Relaxed structures: Fe3PtNi

In Fe3PtNi, every Ni atom was replaced by Co or Pd. Each began in the structure of Fe3PtNi, and the atoms and the lattice relaxed within its symmetry.

Fe3PtNi (P4mm), spin-polarized, relaxed in PBEsol (VASP):
{"group": "P4mm", "cell": {"a": 2.651, "c": 17.059}, "sites": [["Fe", "1a", 0, 0, 0.1028], ["Fe", "1a", 0, 0, 0.291], ["Fe", "1a", 0, 0, 0.4821], ["Fe", "1a", 0, 0, 0.7023], ["Fe", "1a", 0, 0, 0.9222], ["Fe", "1b", 0.5, 0.5, 0.0137], ["Ni", "1b", 0.5, 0.5, 0.1947], ["Ni", "1b", 0.5, 0.5, 0.386], ["Pt", "1b", 0.5, 0.5, 0.5921], ["Pt", "1b", 0.5, 0.5, 0.8132]]}

Fe3PtPd (P4mm), held on the lattice of Fe3PtNi, spin-polarized, relaxed in PBEsol (VASP):
{"group": "P4mm", "cell": {"a": 2.652, "c": 17.067}, "sites": [["Fe", "1a", 0, 0, 0.0844], ["Fe", "1a", 0, 0, 0.2909], ["Fe", "1a", 0, 0, 0.4982], ["Fe", "1a", 0, 0, 0.7085], ["Fe", "1a", 0, 0, 0.918], ["Fe", "1b", 0.5, 0.5, 0.0013], ["Pd", "1b", 0.5, 0.5, 0.1867], ["Pd", "1b", 0.5, 0.5, 0.3939], ["Pt", "1b", 0.5, 0.5, 0.6035], ["Pt", "1b", 0.5, 0.5, 0.8146]]}
